Computed properties of SnCdGe2Sb4 (Cm)

SnCdGe2Sb4 was built from SnZnGe2N4 (Cm; itself made from SnGeN2 by substitution) by replacing Zn by Cd, then replacing N by Sb.

PBEsol: plane-wave DFT (VASP), gave the structure
PET-OMat-S: machine-learned potential, relaxed for itself

Computing times, on virtual CPUs of a shared server
Method | k-points | One run
PBEsol (VASP) | 7×7×7 | 3.4 min on 6 CPUs
PET-OMat-S | n/a | under 1 s on 1 CPU
One run is the wall time to compute the 8-atom cell from scratch, at fixed geometry with those k-points, plus any analysis of its bands, orbitals and charges, which differs between methods.

An atom moved by 1.4 Å as the cell relaxed, so its bonds may not be those that it was built with. The cell's proportions changed by 35% as it relaxed. A machine-learned potential finds that this structure, once disturbed, distorts and gains at least 55 meV per atom. The density of states is a broadened average over interpolated bands, and can be 20% or more from the value at the Fermi level itself.

Method | Formation energy (eV/atom) | Volume per atom (Å³) | Density of states at E_F (states/eV per atom)
PBEsol | 0.245 | 29.86 | 0.40
PET-OMat-S | 0.214 | 32.64 | n/a

It has no band gap in PBEsol.

At 0 K, PET-OMat-S finds a vibration that is very soft or unstable. In PBEsol it is unstable against its elements.

The crystal is monoclinic, Cm (No. 8), with a = 12.751 Å, b = 6.183 Å, c = 7.103 Å, β = 121.4°. Its sites are Sb 2a (0.6273, 0, 0.058), 2a (0.3731, 0, 0.297), 4b (0.2560, 0.263, 0.584); Cd 2a (0.9010, 0, 0.246); Ge 2a (0.6028, 0, 0.659), 2a (0.3891, 0, 0.934); Sn 2a (0.0947, 0, 0.138).